Hexagonal Nb2FeGa3 from first principles

The starting structure is a calculated one from the Alexandria database (agm002274204).

How was it computed?
The geometry is from PBEsol (our DFT code, 420 eV cutoff) under symmetry constraints. Single-point runs followed with the hybrid HSE06 (our DFT code) and r2SCAN (GPAW). Values from the machine-learned potential PET-OMat-S follow a separate relaxation.

Computing times, on virtual CPUs of a shared AMD EPYC server
Method | k-points | One run
PBEsol (our DFT code) | 8×8×4 | 70 s on 1 CPU
r2SCAN (GPAW) | 8×8×4 | not given
HSE06 (our DFT code) | 8×8×4 | 79 s on 16 CPUs
HISS (our DFT code) | 8×8×4 | 91 s on 16 CPUs
PET-OMat-S | n/a | under 1 s on 1 CPU
PBEsol+DMFT (w2dynamics) | 8×8×4 | not given
One run is the wall time to compute the 12-atom cell from scratch, at fixed geometry with those k-points, plus any analysis of its bands, orbitals and charges, which differs between methods. DMFT's k-points and times are for primitive cells, which can have fewer atoms, and one run covers its bands and all the iterations of its loop.

HSE06 tends to make a metal's bands too wide and its moments too large, so a GGA is often nearer to measurement. The density of states is a broadened average over interpolated bands, and can be 20% or more from the value at the Fermi level itself. The spins were started parallel, and another order may lie lower.

What does the calculation predict?
Formation energy (eV/atom): PBEsol gives −0.351, PET-OMat-S gives −0.271
Spin moment per atom (μB): PBEsol gives 0.17, HSE06 gives 0.44, r2SCAN gives 0.37
Volume per atom (Å³): PBEsol gives 14.31, PET-OMat-S gives 14.95
Bulk modulus (GPa): PBEsol gives 177, PET-OMat-S gives 145
Density of states within 0.4 eV of E_F (states/eV per atom): PBEsol gives 0.68, HSE06 gives 0.30, r2SCAN gives 0.44
Shear modulus (GPa): PBEsol gives 98, PET-OMat-S gives 88

It has no band gap in PBEsol, and the states at the Fermi level are mainly Nb d and Fe d. It has none in HSE06 or HISS either. Dynamical mean-field theory (PBEsol+DMFT in w2dynamics; U = 6.6 eV and J = 0.82 eV on Fe d; U = 3 eV and J = 0.48 eV on Nb d) describes the paramagnet at 600 K. Such results depend on U and J. The paramagnet is a metal whose quasiparticles are damped, so its mass enhancement is rough. It has a mass enhancement of 1.7 and unscreened d moments of up to 0.9 μB.

What is known of its stability?
At 0 K, PBEsol finds no imaginary vibration at the zone centre.

Where are the atoms?
data_Nb2FeGa3
_symmetry_space_group_name_H-M 'P63/mmc'
_symmetry_Int_Tables_number 194
_cell_length_a 5.028
_cell_length_b 5.028
_cell_length_c 7.845
_cell_angle_alpha 90
_cell_angle_beta 90
_cell_angle_gamma 120
loop_
_atom_site_label
_atom_site_fract_x
_atom_site_fract_y
_atom_site_fract_z
Fe1 0 0 0
Ga1 0.3361 0.1681 0.25
Nb1 0.3333 0.6667 0.0663